ZrPdCuTl (F-43m)

This crystal was built from ZrPdAuIn (F-43m) by replacing In by Tl, then replacing Au by Cu.

Method
r2SCAN: meta-GGA DFT (VASP), gave the structure
PBEsol: plane-wave DFT (Quantum ESPRESSO), relaxed for itself
RPA@r2SCAN: random-phase approximation (VASP), at the r2SCAN geometry
SevenNet-0: machine-learned potential, relaxed for itself

Computing times, on virtual CPUs of a shared Intel Xeon server
Method | k-points | One run
r2SCAN (VASP) | 10×10×10 | not given
r2SCAN (GPAW) | 10×10×10 | 6.7 min on 2 CPUs
PBEsol (Quantum ESPRESSO) | 10×10×10 | not given
LAK (VASP) | 10×10×10 | not given
OFR2 (VASP) | 10×10×10 | not given
RPA@r2SCAN (VASP) | n/a | not given
SevenNet-0 | n/a | under 1 s on 1 CPU
One run is the wall time to compute the 4-atom cell from scratch, at fixed geometry with those k-points, plus any analysis of its bands, orbitals and charges, which differs between methods. The RPA's time for a cell covers about twenty starts of its program, on the primitive cell and several k-meshes, which count as one run.

A machine-learned potential finds that this structure, once disturbed, distorts and gains at least 10 meV per atom. The RPA's numerical error is about 5 meV per atom in a crystal with a clear gap and 15 in one without, or at times three times that, so it doesn't resolve smaller differences. The Fermi velocity is from interpolated bands, which at times puts it 10 to 20% too low. The density of states is a broadened average over interpolated bands, and can be 20% or more from the value at the Fermi level itself.

Structure
Cubic, F-43m (No. 216), with a = 6.542 Å
Zr 4a (0, 0, 0)
Pd 4c (1/4, 1/4, 1/4)
Tl 4b (0, 0, 1/2)
Cu 4d (1/4, 1/4, 3/4)

Stability
At 0 K, SevenNet-0 finds it unstable, with imaginary vibration in a supercell of 32 atoms (down to 40i cm⁻¹).

Properties
Formation energy (eV/atom): r2SCAN gives −0.306, PBEsol gives −0.323, RPA@r2SCAN gives −0.357, SevenNet-0 gives −0.284
Volume per atom (Å³): r2SCAN gives 17.50, PBEsol gives 17.06, SevenNet-0 gives 17.92
Bulk modulus (GPa): SevenNet-0 gives 135
Density of states at E_F (states/eV per atom): r2SCAN gives 0.36, PBEsol gives 0.38
Mean Fermi velocity (10⁵ m/s): r2SCAN gives 5.2, PBEsol gives 4.9

It has no band gap in r2SCAN.